Relaxed structures: CsTlTeSe2

Films of CsTlTeSe2 with (010) faces were cut to different thicknesses. Each has the bulk's composition, and bare surfaces. Indices refer to the conventional cell of the ordered crystal (C2/m). The in-plane lattice was held at the bulk's, and all atoms relaxed.

CsTlTeSe2 (C2/m), relaxed in PBEsol:
{"group": "C2/m", "cell": {"a": 14.44, "b": 5.37, "c": 11.515, "beta": 128.83}, "sites": [["Cs", "4i", 0.1827, 0, 0.201], ["Se", "4i", 0.1267, 0.5, 0.3693], ["Se", "4i", 0.1313, 0, 0.8471], ["Te", "4i", 0.0991, 0.5, 0.8767], ["Tl", "4i", 0.1015, 0, 0.4811]]}

CsTlTeSe2 (C2/m), relaxed in r2SCAN+rVV10:
{"group": "C2/m", "cell": {"a": 14.515, "b": 5.415, "c": 11.398, "beta": 128.3}, "sites": [["Cs", "4i", 0.1764, 0, 0.196], ["Se", "4i", 0.1257, 0.5, 0.3722], ["Se", "4i", 0.128, 0, 0.8426], ["Te", "4i", 0.0951, 0.5, 0.8699], ["Tl", "4i", 0.1057, 0, 0.4915]]}

The (010) surface of CsTlTeSe2 (C2/m), 5.4 Å film, relaxed in r2SCAN:
20
Lattice="11.8763 0.02 0 -2.5274 11.5443 0 0 0 15.6847" pbc="T T F"
Tl 9.5 4.447 6.057
Tl -0.152 7.118 6.057
Se 1.347 4.263 6.548
Se 8.002 7.301 6.548
Te 2.62 0.795 6.814
Cs 5.149 3.674 6.808
Cs 4.2 7.89 6.808
Te 6.729 10.769 6.814
Se 8.283 1.611 6.951
Se 1.065 9.954 6.951
Se 8.267 4.192 8.733
Se 1.082 7.373 8.733
Cs 11.402 2.128 8.876
Te 2.054 4.987 8.87
Te 7.294 6.578 8.87
Cs -2.053 9.436 8.876
Se 3.327 1.519 9.137
Se 6.022 10.046 9.137
Tl 7.05 1.356 9.628
Tl 2.299 10.209 9.628

The (010) surface of CsTlTeSe2 (C2/m), 5.4 Å film, relaxed in PBEsol:
20
Lattice="11.5152 0.0058 0 -2.4639 11.2484 0 0 0 15.6847" pbc="T T F"
Tl 9.351 4.224 6.067
Tl -0.3 7.03 6.067
Cs 5.031 3.522 6.577
Se 1.124 3.992 6.582
Se 7.927 7.262 6.582
Cs 4.021 7.732 6.577
Te 2.398 0.861 6.906
Te 6.653 10.393 6.906
Se 8.111 1.559 7.049
Se 0.94 9.696 7.049
Se 7.929 4.074 8.635
Se 1.122 7.18 8.635
Te 2.128 4.766 8.779
Te 6.924 6.489 8.779
Se 3.402 1.635 9.102
Cs 11.01 2.111 9.107
Cs -1.959 9.143 9.107
Se 5.65 9.619 9.102
Tl 6.69 1.409 9.618
Tl 2.362 9.845 9.618

The (010) surface of CsTlTeSe2 (C2/m), 5.4 Å film, relaxed in r2SCAN+rVV10:
20
Lattice="11.3937 0.0231 0 -2.4215 11.3862 0 0 0 15.6847" pbc="T T F"
Tl 9.26 4.257 6.039
Tl -0.288 7.153 6.039
Cs 4.989 3.692 6.623
Se 1.156 4.106 6.583
Se 7.816 7.303 6.583
Cs 3.984 7.717 6.623
Te 2.484 0.846 6.834
Te 6.488 10.563 6.834
Se 7.939 1.564 6.978
Se 1.033 9.845 6.978
Se 7.941 4.164 8.706
Se 1.031 7.245 8.706
Te 2.002 4.859 8.851
Te 6.971 6.551 8.851
Se 3.33 1.598 9.102
Cs 10.891 2.036 9.062
Cs -1.919 9.373 9.062
Se 5.642 9.811 9.102
Tl 6.62 1.471 9.646
Tl 2.352 9.938 9.646

The (010) surface of CsTlTeSe2 (C2/m), 8.1 Å film, relaxed in r2SCAN:
30
Lattice="11.8763 0.02 0 -2.5274 11.5443 0 0 0 18.3695" pbc="T T F"
Tl 9.795 4.195 6.404
Tl -0.446 7.37 6.404
Te 2.261 1.198 6.604
Se 1.413 3.889 6.593
Se 7.936 7.676 6.593
Te 7.088 10.367 6.604
Se 8.667 1.466 6.673
Cs 5.462 3.378 6.66
Cs 3.887 8.186 6.66
Se 0.681 10.099 6.673
Tl 7.157 1.107 9.185
Se 3.093 1.578 9.185
Cs 11.232 1.824 9.185
Te 2.026 4.541 9.185
Se 8.232 4.566 9.185
Se 1.117 6.999 9.185
Te 7.323 7.023 9.185
Cs -1.883 9.74 9.185
Se 6.256 9.986 9.185
Tl 2.191 10.458 9.185
Se 8.667 1.466 11.696
Cs 5.462 3.378 11.71
Cs 3.887 8.186 11.71
Se 0.681 10.099 11.696
Te 2.261 1.198 11.766
Se 1.413 3.889 11.777
Se 7.936 7.676 11.777
Te 7.088 10.367 11.766
Tl 9.795 4.195 11.966
Tl -0.446 7.37 11.966

The (010) surface of CsTlTeSe2 (C2/m), 8.1 Å film, relaxed in PBEsol:
30
Lattice="11.5152 0.0058 0 -2.4639 11.2484 0 0 0 18.3695" pbc="T T F"
Tl 9.501 4.123 6.437
Tl -0.45 7.131 6.437
Te 2.192 1.207 6.613
Se 1.306 3.885 6.602
Se 7.745 7.369 6.602
Te 6.859 10.047 6.613
Se 8.373 1.388 6.699
Cs 5.338 3.362 6.688
Cs 3.713 7.892 6.688
Se 0.678 9.866 6.699
Tl 6.903 1.082 9.185
Se 3.01 1.6 9.185
Cs 10.873 1.769 9.185
Se 8.032 4.327 9.185
Te 1.949 4.448 9.185
Te 7.102 6.806 9.185
Se 1.019 6.927 9.185
Cs -1.821 9.485 9.185
Se 6.042 9.654 9.185
Tl 2.148 10.172 9.185
Se 8.373 1.388 11.671
Cs 5.338 3.362 11.681
Cs 3.713 7.892 11.681
Se 0.678 9.866 11.671
Te 2.192 1.207 11.757
Se 1.306 3.885 11.768
Se 7.745 7.369 11.768
Te 6.859 10.047 11.757
Tl 9.501 4.123 11.932
Tl -0.45 7.131 11.932

The (010) surface of CsTlTeSe2 (C2/m), 8.1 Å film, relaxed in r2SCAN+rVV10:
30
Lattice="11.3937 0.0231 0 -2.4215 11.3862 0 0 0 18.3695" pbc="T T F"
Tl 9.534 4.122 6.334
Tl -0.561 7.288 6.334
Se 1.444 4.039 6.533
Se 7.528 7.371 6.533
Te 2.26 1.268 6.633
Te 6.712 10.142 6.633
Se 8.316 1.371 6.684
Cs 5.372 3.645 6.692
Cs 3.6 7.764 6.692
Se 0.656 10.038 6.684
Tl 6.804 1.138 9.185
Se 3.122 1.689 9.185
Cs 10.817 1.843 9.185
Se 8.122 4.406 9.185
Te 1.918 4.612 9.185
Te 7.054 6.797 9.185
Se 0.851 7.003 9.185
Cs -1.845 9.567 9.185
Se 5.85 9.72 9.185
Tl 2.168 10.271 9.185
Te 2.26 1.268 11.736
Se 8.316 1.371 11.686
Cs 5.372 3.645 11.677
Cs 3.6 7.764 11.677
Se 0.656 10.038 11.686
Te 6.712 10.142 11.736
Se 1.444 4.039 11.836
Se 7.528 7.371 11.836
Tl 9.534 4.122 12.036
Tl -0.561 7.288 12.036

The (010) surface of CsTlTeSe2 (C2/m), 10.7 Å film, relaxed in r2SCAN:
40
Lattice="11.8763 0.02 0 -2.5274 11.5443 0 0 0 21.0542" pbc="T T F"
Tl 9.614 4.31 6.06
Tl -0.265 7.255 6.06
Se 0.916 3.99 6.577
Se 8.433 7.574 6.577
Te 2.221 0.692 6.677
Se 8.373 1.559 6.736
Cs 4.998 3.216 6.686
Cs 4.351 8.348 6.686
Se 0.976 10.005 6.736
Te 7.128 10.872 6.677
Se 7.956 4.278 8.672
Se 1.393 7.287 8.672
Te 1.96 4.744 8.773
Te 7.388 6.82 8.773
Se 2.882 1.366 9.084
Se 6.467 10.198 9.084
Cs 11.12 2.019 9.247
Cs -1.771 9.545 9.247
Tl 7.192 1.05 9.523
Tl 2.157 10.514 9.523
Tl 9.358 4.752 11.532
Tl -0.01 6.812 11.532
Cs 5.431 3.783 11.807
Cs 3.918 7.781 11.807
Se 1.792 4.416 11.97
Se 7.557 7.149 11.97
Te 2.714 1.038 12.281
Te 6.635 10.526 12.281
Se 8.595 1.524 12.382
Se 0.754 10.04 12.382
Se 8.178 4.243 14.318
Se 1.171 7.321 14.318
Cs -0.323 2.566 14.368
Te 2.454 5.09 14.377
Te 6.895 6.475 14.377
Cs 9.672 8.998 14.368
Se 3.759 1.792 14.477
Se 5.59 9.773 14.477
Tl 6.937 1.493 14.994
Tl 2.412 10.072 14.994

The (010) surface of CsTlTeSe2 (C2/m), 10.7 Å film, relaxed in PBEsol:
40
Lattice="11.5152 0.0058 0 -2.4639 11.2484 0 0 0 21.0542" pbc="T T F"
Tl 9.382 4.181 6.134
Tl -0.331 7.074 6.134
Cs 4.893 3.141 6.708
Se 0.956 3.782 6.665
Se 8.096 7.473 6.665
Cs 4.159 8.113 6.708
Te 2.08 0.784 6.768
Te 6.971 10.47 6.768
Se 8.181 1.532 6.874
Se 0.87 9.722 6.874
Se 7.753 4.155 8.678
Se 1.298 7.099 8.678
Te 1.95 4.544 8.911
Te 7.101 6.71 8.911
Se 2.869 1.39 9.178
Se 6.182 9.864 9.178
Cs 10.785 1.9 9.318
Cs -1.733 9.354 9.318
Tl 6.916 1.093 9.56
Tl 2.135 10.161 9.56
Tl 9.124 4.54 11.494
Tl -0.073 6.714 11.494
Cs 5.256 3.733 11.736
Cs 3.795 7.521 11.736
Se 1.657 4.237 11.876
Se 7.395 7.018 11.876
Te 2.575 1.083 12.144
Te 6.476 10.171 12.144
Se 8.287 1.478 12.376
Se 0.764 9.777 12.376
Se 7.859 4.101 14.18
Se 1.192 7.153 14.18
Cs -0.367 2.486 14.346
Te 2.445 4.843 14.286
Te 6.606 6.411 14.286
Cs 9.418 8.768 14.346
Se 3.57 1.845 14.39
Se 5.481 9.409 14.39
Tl 6.659 1.452 14.92
Tl 2.392 9.802 14.92

The (010) surface of CsTlTeSe2 (C2/m), 10.7 Å film, relaxed in r2SCAN+rVV10:
40
Lattice="11.3937 0.0231 0 -2.4215 11.3862 0 0 0 21.0542" pbc="T T F"
Tl 9.289 4.239 6.066
Tl -0.317 7.171 6.066
Cs 4.856 3.383 6.627
Se 1.032 3.952 6.59
Se 7.941 7.457 6.59
Cs 4.116 8.027 6.627
Te 2.162 0.778 6.668
Se 8.056 1.545 6.717
Se 0.916 9.864 6.717
Te 6.811 10.631 6.668
Se 7.736 4.235 8.731
Se 1.237 7.174 8.731
Te 1.897 4.655 8.89
Te 7.075 6.755 8.89
Se 2.91 1.398 9.061
Se 6.062 10.011 9.061
Cs 10.686 1.913 9.272
Cs -1.714 9.496 9.272
Tl 6.766 1.186 9.447
Tl 2.207 10.223 9.447
Tl 9.114 4.541 11.607
Tl -0.142 6.868 11.607
Cs 5.194 3.814 11.782
Cs 3.778 7.595 11.782
Se 1.576 4.307 11.993
Se 7.396 7.102 11.993
Te 2.589 1.05 12.164
Te 6.383 10.359 12.164
Se 8.144 1.492 12.323
Se 0.828 9.917 12.323
Se 7.823 4.183 14.337
Se 1.149 7.226 14.337
Cs -0.37 2.322 14.427
Te 2.325 4.926 14.386
Te 6.648 6.483 14.386
Cs 9.342 9.087 14.427
Se 3.454 1.753 14.464
Se 5.518 9.657 14.464
Tl 6.591 1.489 14.989
Tl 2.381 9.92 14.989
